Crystal record: NbV3C4 (Pm-3m)

This crystal was modelled from TaC (Fm-3m) by replacing 25% of the Ta by Nb in an ordered pattern, then replacing Ta by V.

We optimised the atoms and lattice with plane-wave PBE, keeping the symmetry. For comparison we relaxed it with the machine-learned potential PET-OMat-S and r2SCAN.

Computing times, on virtual CPUs of a shared Intel Xeon (Granite Rapids) server
Method | k-points | One run
PBE | 9×9×9 | 17 s on 1 CPU
r2SCAN | 9×9×9 | 13 s on 1 CPU
PET-OMat-S | n/a | under 1 s on 1 CPU
One run is the wall time to compute the 8-atom cell from scratch, at fixed geometry with those k-points, plus any analysis of its bands, orbitals and charges, which differs between methods.

The density of states is a broadened average over interpolated bands, and can be 20% or more from the value at the Fermi level itself. The formation energy's elemental references include diamond-cubic C.

data_NbV3C4
_symmetry_space_group_name_H-M 'Pm-3m'
_symmetry_Int_Tables_number 221
_cell_length_a 4.259
_cell_length_b 4.259
_cell_length_c 4.259
_cell_angle_alpha 90
_cell_angle_beta 90
_cell_angle_gamma 90
loop_
_atom_site_label
_atom_site_fract_x
_atom_site_fract_y
_atom_site_fract_z
C1 0.5 0.5 0.5
C2 0 0 0.5
Nb1 0 0 0
V1 0 0.5 0.5

At 0 K, PBE finds no imaginary vibration at the zone centre.

Property | PBE | PET-OMat-S | r2SCAN
Formation energy (eV/atom) | −0.468 | −0.418 | −0.549
Volume per atom (Å³) | 9.66 | 9.72 | 9.60
Bulk modulus (GPa) | 298 | 271 | 312
Density of states at E_F (states/eV per atom) | 0.57 | n/a | 0.54
Shear modulus (GPa) | 210 | 188 | 222
Highest phonon at Γ (cm⁻¹) | 708 | 719 | n/a

It has no band gap in PBE, and the states at the Fermi level are mainly V d.